CdHg3I5Br3 (Pmm2)

CdHg3I5Br3 was derived from CdHg3I8 (Pmm2; itself made from HgI2 by substitution) by replacing 37.5% of the I by Br in an ordered pattern.

How was it computed?
PBE+D3(BJ): plane-wave DFT (VASP), gave the structure
HSE06@PBE: hybrid DFT (GPAW), at the PBE+D3(BJ) geometry
MACE-MPA-0+D3(BJ): machine-learned potential, relaxed for itself

Computing times, on virtual CPUs of a shared server
Method | k-points | One run
PBE+D3(BJ) (VASP) | 6×3×2 | not given
HSE06@PBE (GPAW) | 3×2×1 | 88 s on 4 CPUs
MACE-MPA-0+D3(BJ) | n/a | under 1 s on 1 CPU
One run is the wall time to compute the 12-atom cell from scratch, at fixed geometry with those k-points, plus any analysis of its bands, orbitals and charges, which differs between methods.

Spin-orbit coupling is left out of the properties listed below, though the crystal holds Hg and I. The formation energy's elemental references include the Br2 molecule and the I2 molecule.

Where are the atoms?
{"space_group": "Pmm2 (No. 25)", "abc_angstrom": [4.321, 8.702, 12.003], "angles": [90, 90, 90], "sites": [["Cd", "1b", 0, 0.5, 0.5079], ["Br", "1c", 0.5, 0, 0.135], ["Br", "1c", 0.5, 0, 0.6449], ["I", "2g", 0, 0.2494, 0.361], ["I", "2g", 0, 0.2469, 0.8484], ["I", "1d", 0.5, 0.5, 0.1484], ["Br", "1d", 0.5, 0.5, 0.6371], ["Hg", "1a", 0, 0, 0.5101], ["Hg", "2h", 0.5, 0.2487, 0.999]]}

What does the calculation predict?
Band gap (eV): PBE+D3(BJ) gives 1.14, HSE06@PBE gives 2.05
Formation energy (eV/atom): PBE+D3(BJ) gives −0.663, MACE-MPA-0+D3(BJ) gives −0.716
Volume per atom (Å³): PBE+D3(BJ) gives 37.61, MACE-MPA-0+D3(BJ) gives 37.74
Harmonic-mean electron mass (m_e): PBE+D3(BJ) gives 0.210

In PBE+D3(BJ) the gap is direct; the valence edge is mainly I p; the conduction edge is mainly Hg s and I p.

What is known of its stability?
At 0 K, MACE-MPA-0+D3(BJ) finds a vibration that is very soft or unstable.